Monoclinic Sc3InB2N6 from first principles

This crystal was built from Sc3InAl2N6 (C2; itself made from ScN by substitution) by replacing Al by B.

Method
Structure relaxed by r2SCAN in the program VASP. Also run on that structure: the hybrid HSE06 (VASP). Relaxed separately: PBEsol (VASP).

Computing times, on virtual CPUs of a shared Intel Xeon server
Method | k-points | One run
r2SCAN (VASP) | 6×6×5 | not given
r2SCAN (GPAW) | 6×6×5 | 23 min on 8 CPUs
PBEsol (VASP) | 6×6×5 | not given
rSCAN (GPAW) | 6×6×5 | 19 min on 8 CPUs
HSE06 (VASP) | 3×3×3 | not given
One run is the wall time to compute the 12-atom cell from scratch, at fixed geometry with those k-points, plus any analysis of its bands, orbitals and charges, which differs between methods.

An atom moved by 1.0 Å as the cell relaxed, so its bonds may not be those that it was built with. The cell's proportions changed by 80% as it relaxed. A machine-learned potential finds that this structure, once disturbed, distorts and gains at least 251 meV per atom.

Structure
The crystal is monoclinic (C2). Its primitive cell in POSCAR format:
Sc3InB2N6
1.0
-0.1361 -5.6895 -2.7271
-0.1361 5.6895 -2.7271
4.8041 0 -1.4173
N B Sc In
6 2 3 1
Direct
0.3236 0.9941 0.2439
0.8154 0.8011 0.4109
0.7049 0.9977 0.7714
0.0023 0.2951 0.2286
0.0059 0.6764 0.7561
0.1989 0.1846 0.5891
0.1034 0.8966 0.5
0.9158 0.0842 0.5
0.0139 0.9861 0
0.7253 0.2747 0
0.4089 0.5911 0.5
0.2817 0.7183 0

In has 4 N at 2.12 to 2.15 Å; B has 4 N at 1.54 to 1.65 Å.

Stability
At 0 K, the machine-learned potential PET-MAD-S 1.6 finds it unstable, with imaginary vibration at the zone centre (down to 108i cm⁻¹).

Properties
Band gap (eV): r2SCAN gives 0.93, HSE06 gives 1.64, PBEsol gives 0.68
Formation energy (eV/atom): r2SCAN gives −0.904, PBEsol gives −0.849
Volume per atom (Å³): r2SCAN gives 12.61, PBEsol gives 12.42
Harmonic-mean electron mass (m_e): r2SCAN gives 0.438, PBEsol gives 0.414

In r2SCAN the gap is indirect; the valence edge is mainly N p and Sc d.